Relaxed structures: LaMn2Al2C

One point defect at a time was put into LaMn2Al2C: Al vacancy; Al-on-Mn antisite; Al interstitial. The perfect cell has 24 atoms. Its lattice was held, and the atoms relaxed.

LaMn2Al2C (P4/mmm), spin-polarized, relaxed in r2SCAN+rVV10:
{"group": "P4/mmm", "cell": {"a": 4.107, "c": 5.783}, "sites": [["Al", "2h", 0.5, 0.5, 0.2324], ["C", "1b", 0, 0, 0.5], ["La", "1a", 0, 0, 0], ["Mn", "2e", 0, 0.5, 0.5]]}

A neutral Al vacancy in LaMn2Al2C (P4/mmm), 24-atom cell, spin-polarized, relaxed in PBEsol:
{"group": "I4mm", "cell": {"a": 7.841, "c": 11.484}, "sites": [["Al", "2a", 0, 0, 0.1229], ["Al", "2a", 0, 0, 0.6324], ["Al", "2a", 0, 0, 0.8678], ["Al", "4b", 0, 0.5, 0.1298], ["Al", "4b", 0, 0.5, 0.3711], ["C", "8c", 0.248, 0.248, 0.4969], ["La", "8c", 0.2421, 0.2421, 0.2536], ["Mn", "8d", 0, 0.2503, 0.5017], ["Mn", "8d", 0, 0.2506, 0.9988]]}

A neutral Al vacancy in LaMn2Al2C (P4/mmm), 24-atom cell, spin-polarized, relaxed in r2SCAN+rVV10:
{"group": "I4mm", "cell": {"a": 8.213, "c": 11.565}, "sites": [["Al", "2a", 0, 0, 0.3707], ["Al", "2a", 0, 0, 0.6347], ["Al", "2a", 0, 0, 0.8621], ["Al", "4b", 0, 0.5, 0.1351], ["Al", "4b", 0, 0.5, 0.3651], ["C", "8c", 0.2483, 0.2483, 0.0015], ["La", "8c", 0.2454, 0.2454, 0.2494], ["Mn", "8d", 0, 0.2477, 0.9983], ["Mn", "8d", 0, 0.2516, 0.5016]]}

A neutral Al-on-Mn antisite in LaMn2Al2C (P4/mmm), 24-atom cell, spin-polarized, relaxed in PBEsol:
{"group": "Immm", "cell": {"a": 7.841, "b": 7.841, "c": 11.484}, "sites": [["Al", "2a", 0, 0, 0], ["Al", "8l", 0, 0.2474, 0.3715], ["Al", "8l", 0, 0.2646, 0.1332], ["C", "4e", 0.2404, 0.5, 0.5], ["C", "4f", 0.2485, 0, 0.5], ["La", "8m", 0.246, 0, 0.2442], ["Mn", "2b", 0, 0.5, 0.5], ["Mn", "2c", 0, 0, 0.5], ["Mn", "2d", 0, 0.5, 0], ["Mn", "8n", 0.2489, 0.2542, 0.5]]}

A neutral Al-on-Mn antisite in LaMn2Al2C (P4/mmm), 24-atom cell, spin-polarized, relaxed in r2SCAN+rVV10 (doubtful):
{"group": "Immm", "cell": {"a": 8.213, "b": 8.213, "c": 11.565}, "sites": [["Al", "2d", 0, 0.5, 0], ["Al", "8m", 0.2385, 0, 0.3611], ["Al", "8m", 0.2496, 0.5, 0.3681], ["C", "4g", 0, 0.2404, 0], ["C", "4h", 0, 0.2488, 0.5], ["La", "8l", 0, 0.2539, 0.2445], ["Mn", "2a", 0, 0, 0], ["Mn", "2b", 0, 0.5, 0.5], ["Mn", "2c", 0, 0, 0.5], ["Mn", "8n", 0.2483, 0.2449, 0.5]]}

A neutral Al interstitial in LaMn2Al2C (P4/mmm), 24-atom cell, spin-polarized, relaxed in PBEsol:
25
Lattice="0 7.8413 0 -7.8413 0 0 3.9206 3.9206 5.7418" pbc="T T T"
La -7.741 3.873 0.021
La -3.873 7.741 0.021
La -7.822 7.822 0.026
Al -5.726 1.966 1.382
Al -2.039 2.039 1.418
Al -1.966 5.726 1.382
Al -5.748 5.748 1.508
Al -3.845 3.845 2.271
C 0.06 7.781 2.715
Mn 0.031 5.876 2.817
Mn -5.876 7.811 2.817
Mn -1.841 7.824 2.824
Mn 0.017 9.682 2.824
C -0.003 3.835 2.868
Mn -1.72 3.905 2.941
C -3.835 7.844 2.868
Mn -3.905 9.561 2.941
Mn 1.753 3.726 3.016
Mn -3.726 6.088 3.016
C -4.883 4.883 3.469
Al -2.019 9.861 4.31
Al -1.85 5.774 4.39
Al 2.068 9.691 4.39
Al 1.824 6.017 4.487
La -0.067 7.908 5.31

A neutral Al interstitial in LaMn2Al2C (P4/mmm), 24-atom cell, spin-polarized, relaxed in r2SCAN+rVV10 (doubtful):
25
Lattice="0 8.2133 0 -8.2133 0 0 4.1066 4.1066 5.7825" pbc="T T T"
La 0.034 8.179 0.143
Al -6.023 2.093 1.321
Al -2.093 6.023 1.321
Al -6.082 6.082 1.294
Al -2.166 2.166 1.417
Al -3.868 3.868 2.822
C 0.174 4.127 2.84
Mn 0.045 6.24 2.787
C -4.127 8.04 2.84
Mn -2.006 8.151 2.832
C -0.012 8.226 2.846
Mn 1.973 8.169 2.787
Mn 0.062 10.219 2.832
Mn 1.966 4.083 2.884
Mn -1.585 4.159 2.857
Mn -4.083 6.247 2.884
Mn -4.159 9.798 2.857
C -5.01 5.01 3.954
Al -2.139 10.353 4.287
Al -1.995 6.063 4.361
Al 2.151 10.208 4.361
Al 1.905 6.308 4.478
La -0.035 8.248 5.581
La -4.053 8.153 5.741
La 0.06 12.266 5.741
